Relaxed structures: HfZrTiSe6

In a sheet of HfZrTiSe6, every Ti atom was replaced by V, Nb, Mo or Sn. Each began in the structure of HfZrTiSe6, and the atoms and the in-plane lattice relaxed within its symmetry.

A sheet of HfZrVSe6, spin-polarized, relaxed in PBE (VASP):
9
Lattice="-6.334 0 0 3.167 -5.4854 0 0 0 16.12" pbc="T T F"
Se -4.162 -3.584 6.479
Se -1.149 -1.812 6.479
Se -4.19 -0.089 6.479
Zr 0 -3.657 8.06
V -3.167 -1.828 8.06
Hf 0 0 8.06
Se -2.172 -3.584 9.641
Se -5.185 -1.812 9.641
Se -2.144 -0.089 9.641

A sheet of HfZrNbSe6, relaxed in PBE (VASP):
9
Lattice="-6.3686 0 0 3.1843 -5.5153 0 0 0 16.1593" pbc="T T F"
Se -4.21 -3.65 6.463
Se -1.103 -1.821 6.463
Se -4.24 -0.045 6.463
Zr 0 -3.677 8.08
Nb -3.184 -1.838 8.08
Hf 0 0 8.08
Se -2.159 -3.65 9.697
Se -5.266 -1.821 9.697
Se -2.128 -0.045 9.697

A sheet of HfZrMoSe6, spin-polarized, relaxed in PBE (VASP):
9
Lattice="-6.3333 0 0 3.1666 -5.4848 0 0 0 16.1475" pbc="T T F"
Se -4.18 -3.617 6.461
Se -1.111 -1.812 6.461
Se -4.209 -0.057 6.461
Zr 0 -3.657 8.074
Mo -3.167 -1.828 8.074
Hf 0 0 8.074
Se -2.153 -3.617 9.687
Se -5.222 -1.812 9.687
Se -2.125 -0.057 9.687

A sheet of HfZrSnSe6, relaxed in PBE (VASP):
9
Lattice="-6.623 0 0 3.3115 -5.7357 0 0 0 16.1633" pbc="T T F"
Se -1.139 -5.712 6.492
Se 2.205 -3.866 6.492
Se -1.066 -1.893 6.492
Zr 0 -3.824 8.082
Sn -3.312 -1.912 8.082
Hf 0 0 8.082
Se 1.139 -5.712 9.672
Se -2.205 -3.866 9.672
Se 1.066 -1.893 9.672

A sheet of HfZrSnSe6, held on the lattice of HfZrTiSe6, relaxed in PBE (VASP):
9
Lattice="-6.4309 0 0 3.2154 -5.5693 0 0 0 16.1589" pbc="T T F"
Se -1.108 -5.54 6.441
Se 2.136 -3.759 6.441
Se -1.028 -1.84 6.441
Zr 0 -3.713 8.079
Sn -3.215 -1.856 8.079
Hf 0 0 8.079
Se 1.108 -5.54 9.718
Se -2.136 -3.759 9.718
Se 1.028 -1.84 9.718
